Relaxed structures: BaRuRhP2

In BaRuRhP2, a fraction x of the Ru atoms was replaced by Os. Every composition used one cell of 15 atoms with 3 of these sites, and the atoms and the lattice relaxed.

BaRuRhP2 (I-4m2), relaxed in PBEsol:
{"group": "I-4m2", "cell": {"a": 3.953, "c": 12.352}, "sites": [["Ba", "2a", 0, 0, 0], ["P", "4e", 0, 0, 0.348], ["Rh", "2d", 0, 0.5, 0.75], ["Ru", "2c", 0, 0.5, 0.25]]}

BaRuRhP2 (I-4m2), relaxed in r2SCAN+SOC:
{"group": "I-4m2", "cell": {"a": 3.978, "c": 12.6}, "sites": [["Ba", "2a", 0, 0, 0], ["P", "4e", 0, 0, 0.3456], ["Rh", "2d", 0, 0.5, 0.75], ["Ru", "2c", 0, 0.5, 0.25]]}

BaRuRhP2 (I-4m2), relaxed in HSE06:
{"group": "I-4m2", "cell": {"a": 3.961, "c": 12.523}, "sites": [["Ba", "2a", 0, 0, 0], ["P", "4e", 0, 0, 0.3449], ["Rh", "2d", 0, 0.5, 0.75], ["Ru", "2c", 0, 0.5, 0.25]]}

BaRuRhP2 (I-4m2), relaxed in HSEsol:
{"group": "I-4m2", "cell": {"a": 3.932, "c": 12.389}, "sites": [["Ba", "2a", 0, 0, 0], ["P", "4e", 0, 0, 0.3456], ["Rh", "2d", 0, 0.5, 0.75], ["Ru", "2c", 0, 0.5, 0.25]]}

Ba3OsRu2Rh3P6 (F222), relaxed in PBEsol:
{"group": "F222", "cell": {"a": 5.599, "b": 12.346, "c": 16.797}, "sites": [["Ba", "4b", 0, 0, 0.5], ["Ba", "8g", 0, 0, 0.1666], ["Os", "4c", 0.25, 0.25, 0.25], ["P", "8f", 0, 0.1523, 0], ["P", "16k", 0.0004, 0.1517, 0.3332], ["Rh", "4d", 0.25, 0.25, 0.75], ["Rh", "8h", 0.25, 0.25, 0.0831], ["Ru", "8h", 0.25, 0.25, 0.5832]]}

Ba3OsRu2Rh3P6 (F222), relaxed in r2SCAN+SOC:
{"group": "F222", "cell": {"a": 5.634, "b": 12.593, "c": 16.9}, "sites": [["Ba", "4b", 0, 0, 0.5], ["Ba", "8g", 0, 0, 0.1667], ["Os", "4c", 0.25, 0.25, 0.25], ["P", "8f", 0, 0.1548, 0], ["P", "16k", 0.0008, 0.154, 0.333], ["Rh", "4d", 0.25, 0.25, 0.75], ["Rh", "8h", 0.25, 0.25, 0.0831], ["Ru", "8h", 0.25, 0.25, 0.5832]]}

Ba3OsRu2Rh3P6 (F222), relaxed in HSE06:
{"group": "F222", "cell": {"a": 5.61, "b": 12.522, "c": 16.83}, "sites": [["Ba", "4b", 0, 0, 0.5], ["Ba", "8g", 0, 0, 0.1667], ["Os", "4c", 0.25, 0.25, 0.25], ["P", "8f", 0, 0.1557, 0], ["P", "16k", 0.0006, 0.1545, 0.3331], ["Rh", "4d", 0.25, 0.25, 0.75], ["Rh", "8h", 0.25, 0.25, 0.0831], ["Ru", "8h", 0.25, 0.25, 0.5833]]}

Ba3OsRu2Rh3P6 (F222), relaxed in HSEsol:
{"group": "F222", "cell": {"a": 5.57, "b": 12.388, "c": 16.71}, "sites": [["Ba", "4a", 0, 0, 0], ["Ba", "8g", 0, 0, 0.3333], ["Os", "4d", 0.25, 0.25, 0.75], ["P", "8f", 0, 0.1549, 0.5], ["P", "16k", 0.0003, 0.1538, 0.8331], ["Rh", "4c", 0.25, 0.25, 0.25], ["Rh", "8h", 0.25, 0.25, 0.5831], ["Ru", "8h", 0.25, 0.25, 0.0833]]}

Ba3Os2RuRh3P6 (F222), relaxed in PBEsol:
{"group": "F222", "cell": {"a": 5.607, "b": 12.343, "c": 16.821}, "sites": [["Ba", "4b", 0, 0, 0.5], ["Ba", "8g", 0, 0, 0.1667], ["Os", "8h", 0.25, 0.25, 0.5835], ["P", "8f", 0, 0.1513, 0], ["P", "16k", 0.0004, 0.152, 0.6665], ["Rh", "4d", 0.25, 0.25, 0.75], ["Rh", "8h", 0.25, 0.25, 0.0836], ["Ru", "4c", 0.25, 0.25, 0.25]]}

Ba3Os2RuRh3P6 (F222), relaxed in r2SCAN+SOC:
{"group": "F222", "cell": {"a": 5.641, "b": 12.587, "c": 16.921}, "sites": [["Ba", "4a", 0, 0, 0], ["Ba", "8g", 0, 0, 0.3334], ["Os", "8h", 0.25, 0.25, 0.0834], ["P", "8f", 0, 0.1537, 0.5], ["P", "16k", 0.0009, 0.1544, 0.1664], ["Rh", "4c", 0.25, 0.25, 0.25], ["Rh", "8h", 0.25, 0.25, 0.5835], ["Ru", "4d", 0.25, 0.25, 0.75]]}

Ba3Os2RuRh3P6 (F222), relaxed in HSE06:
{"group": "F222", "cell": {"a": 5.618, "b": 12.523, "c": 16.853}, "sites": [["Ba", "4b", 0, 0, 0.5], ["Ba", "8g", 0, 0, 0.1666], ["Os", "8h", 0.25, 0.25, 0.5834], ["P", "8f", 0, 0.154, 0], ["P", "16k", 0.0006, 0.1551, 0.6664], ["Rh", "4d", 0.25, 0.25, 0.75], ["Rh", "8h", 0.25, 0.25, 0.0835], ["Ru", "4c", 0.25, 0.25, 0.25]]}

Ba3Os2RuRh3P6 (F222), relaxed in HSEsol:
{"group": "F222", "cell": {"a": 5.578, "b": 12.389, "c": 16.736}, "sites": [["Ba", "4b", 0, 0, 0.5], ["Ba", "8g", 0, 0, 0.1666], ["Os", "8h", 0.25, 0.25, 0.5834], ["P", "8f", 0, 0.1532, 0], ["P", "16k", 0.0003, 0.1543, 0.6665], ["Rh", "4d", 0.25, 0.25, 0.75], ["Rh", "8h", 0.25, 0.25, 0.0835], ["Ru", "4c", 0.25, 0.25, 0.25]]}

BaOsRhP2 (I-4m2), relaxed in r2SCAN:
{"group": "I-4m2", "cell": {"a": 3.993, "c": 12.589}, "sites": [["Ba", "2a", 0, 0, 0], ["Os", "2c", 0, 0.5, 0.25], ["P", "4e", 0, 0, 0.3458], ["Rh", "2d", 0, 0.5, 0.75]]}

BaOsRhP2 (I-4m2), relaxed in PBEsol:
{"group": "I-4m2", "cell": {"a": 3.97, "c": 12.34}, "sites": [["Ba", "2a", 0, 0, 0], ["Os", "2c", 0, 0.5, 0.25], ["P", "4e", 0, 0, 0.3484], ["Rh", "2d", 0, 0.5, 0.75]]}

BaOsRhP2 (I-4m2), relaxed in r2SCAN+SOC:
{"group": "I-4m2", "cell": {"a": 3.993, "c": 12.582}, "sites": [["Ba", "2a", 0, 0, 0], ["Os", "2d", 0, 0.5, 0.75], ["P", "4e", 0, 0, 0.346], ["Rh", "2c", 0, 0.5, 0.25]]}

BaOsRhP2 (started in I-4m2), relaxed in HSE06:
{"group": "F222", "cell": {"a": 5.623, "b": 5.626, "c": 12.525}, "sites": [["Ba", "4a", 0, 0, 0], ["Os", "4d", 0.25, 0.25, 0.75], ["P", "8g", 0, 0, 0.3455], ["Rh", "4c", 0.25, 0.25, 0.25]]}

BaOsRhP2 (started in I-4m2), relaxed in HSEsol:
{"group": "F222", "cell": {"a": 5.583, "b": 5.588, "c": 12.391}, "sites": [["Ba", "4a", 0, 0, 0], ["Os", "4d", 0.25, 0.25, 0.75], ["P", "8g", 0, 0, 0.3463], ["Rh", "4c", 0.25, 0.25, 0.25]]}
